Crystal record: Ga4AlP4As (Imm2)

The starting structure is that of GaP (F-43m), with 1/5 of the P replaced by As and 1/5 of the Ga replaced by Al in one ordered arrangement.

PBEsol: plane-wave DFT (VASP), gave the structure
PET-OMat-S: machine-learned potential, relaxed for itself
MS2: meta-GGA DFT (VASP), at the PBEsol geometry

Computing times, on virtual CPUs of a shared server
Method | k-points | One run
PBEsol (VASP) | 6×6×6 | 4.6 min on 1 CPU
MS2 (VASP) | 6×6×6 | 20 min on 2 CPUs
PET-OMat-S | n/a | under 1 s on 1 CPU
One run is the wall time to compute the 10-atom cell from scratch, at fixed geometry with those k-points, plus any analysis of its bands, orbitals and charges, which differs between methods.

The formation energy's elemental references include orthorhombic P.

{"space_group": "Imm2 (No. 44)", "abc_angstrom": [3.881, 3.882, 27.401], "angles": [90, 90, 90], "sites": [["Al", "2a", 0, 0, 0.1971], ["P", "2b", 0, 0.5, 0.1475], ["P", "2b", 0, 0.5, 0.3525], ["P", "2b", 0.5, 0, 0.4507], ["P", "2b", 0.5, 0, 0.049], ["Ga", "2a", 0, 0, 0.9998], ["Ga", "2a", 0, 0, 0.5981], ["Ga", "2a", 0, 0, 0.8033], ["Ga", "2a", 0, 0, 0.4016], ["As", "2b", 0.5, 0, 0.2503]]}

At 0 K, PBEsol finds no imaginary vibration at the zone centre.

Property | PBEsol | PET-OMat-S | MS2
Band gap (eV) | 1.36 | n/a | 1.78
Formation energy (eV/atom) | −0.407 | −0.434 | n/a
Volume per atom (Å³) | 20.64 | 21.40 | n/a
Mean static permittivity | 12.7 | n/a | n/a
Bulk modulus (GPa) | 82 | 73 | n/a

In PBEsol the gap is direct; the valence edge is mainly P p and As p.